Relaxed structures: Mg2CdS2Se

Films of Mg2CdS2Se with (010) faces were cut to different thicknesses. Each has the bulk's composition, and bare surfaces. Indices refer to the conventional cell of the ordered crystal (Cmc21). The in-plane lattice was held at the bulk's, and all atoms relaxed.

The (010) surface of Mg2CdS2Se (Cmc21), 3.6 Å film, relaxed in HSE06:
12
Lattice="6.6718 0 0 0 12.4272 0 0 0 14.2756" pbc="T T F"
Se 0.935 6.214 6.028
S 1.037 2.089 6.483
S 1.037 10.338 6.483
Mg 6.549 4.113 6.886
Mg 6.549 8.314 6.886
Cd 6.576 0 7.132
Cd 3.24 6.214 7.143
Mg 3.213 2.101 7.39
Mg 3.213 10.326 7.39
S 4.373 4.124 7.793
S 4.373 8.303 7.793
Se 4.271 0 8.248

The (010) surface of Mg2CdS2Se (Cmc21), 3.6 Å film, relaxed in PBEsol:
12
Lattice="6.6461 0 0 0 12.3474 0 0 0 14.2756" pbc="T T F"
Se 0.949 6.174 6.007
S 1.026 2.066 6.445
S 1.026 10.282 6.445
Mg 6.524 4.091 6.903
Mg 6.524 8.256 6.903
Cd 6.546 0 7.124
Cd 3.223 6.174 7.151
Mg 3.201 2.083 7.372
Mg 3.201 10.265 7.372
S 4.35 4.108 7.831
S 4.35 8.239 7.831
Se 4.272 0 8.268

The (010) surface of Mg2CdS2Se (Cmc21), 3.6 Å film, relaxed in r2SCAN:
12
Lattice="6.6673 0 0 0 12.4217 0 0 0 14.2756" pbc="T T F"
Se 0.931 6.211 6.02
S 1.036 2.087 6.483
S 1.036 10.334 6.483
Mg 6.547 4.113 6.886
Mg 6.547 8.308 6.886
Cd 6.571 0 7.145
Cd 3.238 6.211 7.131
Mg 3.213 2.098 7.389
Mg 3.213 10.324 7.389
S 4.369 4.124 7.792
S 4.369 8.298 7.792
Se 4.265 0 8.255

The (010) surface of Mg2CdS2Se (Cmc21), 7.1 Å film, relaxed in HSE06:
24
Lattice="6.6718 0 0 0 12.4272 0 0 0 17.8324" pbc="T T F"
Se 0.774 6.214 6.302
S 0.918 2.165 6.361
S 0.918 10.262 6.361
Mg 3.131 2.155 7.095
Mg 3.131 10.272 7.095
Cd 3.134 6.214 7.198
Cd 0.265 0 7.414
Mg 0.11 4.095 7.543
Mg 0.11 8.332 7.543
Se 4.258 0 7.724
S 4.301 4.102 7.904
S 4.301 8.325 7.904
S 0.965 4.102 9.928
S 0.965 8.325 9.928
Se 0.922 0 10.108
Mg 3.446 4.095 10.289
Mg 3.446 8.332 10.289
Cd 3.601 0 10.419
Cd 6.47 6.214 10.635
Mg 6.467 2.155 10.737
Mg 6.467 10.272 10.737
S 4.254 2.165 11.471
Se 4.11 6.214 11.531
S 4.254 10.262 11.471

The (010) surface of Mg2CdS2Se (Cmc21), 7.1 Å film, relaxed in PBEsol:
24
Lattice="6.6461 0 0 0 12.3474 0 0 0 17.8324" pbc="T T F"
S 0.902 2.14 6.348
Se 0.787 6.174 6.255
S 0.902 10.207 6.348
Mg 3.097 2.141 7.151
Cd 3.091 6.174 7.249
Mg 3.097 10.206 7.151
Cd 0.291 0 7.439
Mg 0.115 4.08 7.531
Mg 0.115 8.267 7.531
Se 4.275 0 7.75
S 4.29 4.093 7.928
S 4.29 8.254 7.928
S 0.967 4.093 9.904
S 0.967 8.254 9.904
Se 0.952 0 10.083
Mg 3.438 4.08 10.301
Mg 3.438 8.267 10.301
Cd 3.614 0 10.394
Cd 6.414 6.174 10.584
Mg 6.42 2.141 10.681
Mg 6.42 10.206 10.681
S 4.225 2.14 11.485
S 4.225 10.207 11.485
Se 4.11 6.174 11.578

The (010) surface of Mg2CdS2Se (Cmc21), 7.1 Å film, relaxed in r2SCAN:
24
Lattice="6.6673 0 0 0 12.4217 0 0 0 17.8324" pbc="T T F"
Se 0.767 6.211 6.309
S 0.915 2.161 6.363
S 0.915 10.26 6.363
Mg 3.133 2.154 7.086
Mg 3.133 10.268 7.086
Cd 3.12 6.211 7.22
Cd 0.278 0 7.436
Mg 0.107 4.091 7.545
Mg 0.107 8.331 7.545
Se 4.26 0 7.708
S 4.3 4.099 7.907
S 4.3 8.323 7.907
S 0.966 4.099 9.926
S 0.966 8.323 9.926
Se 0.926 0 10.124
Mg 3.441 4.091 10.288
Mg 3.441 8.331 10.288
Cd 3.611 0 10.396
Cd 6.453 6.211 10.612
Mg 6.467 2.154 10.746
Mg 6.467 10.268 10.746
S 4.248 2.161 11.469
Se 4.1 6.211 11.523
S 4.248 10.26 11.469

The (010) surface of Mg2CdS2Se (Cmc21), 10.7 Å film, relaxed in HSE06:
36
Lattice="6.6718 0 0 0 12.4272 0 0 0 21.3892" pbc="T T F"
S 0.85 2.176 6.36
Se 0.718 6.214 6.358
S 0.85 10.251 6.36
Mg 3.082 2.158 7.01
Mg 3.082 10.269 7.01
Cd 3.097 6.214 7.18
Cd 0.243 0 7.423
Mg 0.087 4.089 7.626
Mg 0.087 8.339 7.626
Se 4.213 0 7.659
S 4.262 4.083 7.845
S 4.262 8.344 7.845
S 0.968 4.074 9.979
S 0.968 8.353 9.979
Se 0.872 0 10.086
Mg 3.429 4.058 10.179
Mg 3.429 8.369 10.179
Cd 3.527 0 10.264
Cd 0.191 6.214 11.125
Mg 0.093 2.155 11.21
Mg 0.093 10.272 11.21
Se 4.207 6.214 11.303
S 4.304 2.139 11.411
S 4.304 10.288 11.411
S 0.927 2.131 13.545
S 0.927 10.297 13.545
Se 0.877 6.214 13.73
Mg 3.423 2.125 13.764
Mg 3.423 10.302 13.764
Cd 3.579 6.214 13.967
Cd 6.433 0 14.21
Mg 6.417 4.056 14.379
Mg 6.417 8.371 14.379
Se 4.054 0 15.031
S 4.186 4.037 15.029
S 4.186 8.39 15.029

The (010) surface of Mg2CdS2Se (Cmc21), 10.7 Å film, relaxed in PBEsol:
36
Lattice="6.6461 0 0 0 12.3474 0 0 0 21.3892" pbc="T T F"
S 0.827 2.157 6.35
Se 0.719 6.174 6.333
S 0.827 10.191 6.35
Mg 3.045 2.14 7.065
Mg 3.045 10.208 7.065
Cd 3.049 6.174 7.245
Cd 0.257 0 7.431
Mg 0.087 4.07 7.63
Mg 0.087 8.277 7.63
Se 4.227 0 7.694
S 4.246 4.071 7.866
S 4.246 8.276 7.866
S 0.972 4.061 9.971
S 0.972 8.286 9.971
Se 0.894 0 10.056
Mg 3.425 4.036 10.195
Mg 3.425 8.311 10.195
Cd 3.528 0 10.265
Cd 0.205 6.174 11.125
Mg 0.102 2.138 11.194
Mg 0.102 10.21 11.194
Se 4.217 6.174 11.333
S 4.295 2.112 11.418
S 4.295 10.235 11.418
S 0.923 2.102 13.523
S 0.923 10.245 13.523
Se 0.904 6.174 13.695
Mg 3.41 2.103 13.76
Mg 3.41 10.244 13.76
Cd 3.58 6.174 13.958
Cd 6.372 0 14.144
Mg 6.368 4.034 14.324
Mg 6.368 8.313 14.324
S 4.151 4.017 15.039
S 4.151 8.33 15.039
Se 4.042 0 15.056

The (010) surface of Mg2CdS2Se (Cmc21), 10.7 Å film, relaxed in r2SCAN:
36
Lattice="6.6673 0 0 0 12.4217 0 0 0 21.3892" pbc="T T F"
S 0.847 2.175 6.364
Se 0.713 6.211 6.364
S 0.847 10.247 6.364
Mg 3.083 2.154 7.005
Mg 3.083 10.268 7.005
Cd 3.085 6.211 7.205
Cd 0.251 0 7.439
Mg 0.084 4.087 7.628
Mg 0.084 8.334 7.628
Se 4.214 0 7.657
S 4.262 4.078 7.847
S 4.262 8.344 7.847
S 0.969 4.073 9.978
S 0.969 8.349 9.978
Se 0.869 0 10.098
Mg 3.426 4.053 10.179
Mg 3.426 8.368 10.179
Cd 3.526 0 10.261
Cd 0.193 6.211 11.128
Mg 0.092 2.157 11.211
Mg 0.092 10.264 11.211
Se 4.202 6.211 11.292
S 4.302 2.138 11.412
S 4.302 10.284 11.412
S 0.928 2.133 13.542
S 0.928 10.289 13.542
Se 0.88 6.211 13.732
Mg 3.418 2.124 13.761
Mg 3.418 10.298 13.761
Cd 3.584 6.211 13.95
Cd 6.419 0 14.184
Mg 6.417 4.057 14.384
Mg 6.417 8.365 14.384
Se 4.047 0 15.025
S 4.181 4.036 15.025
S 4.181 8.385 15.025
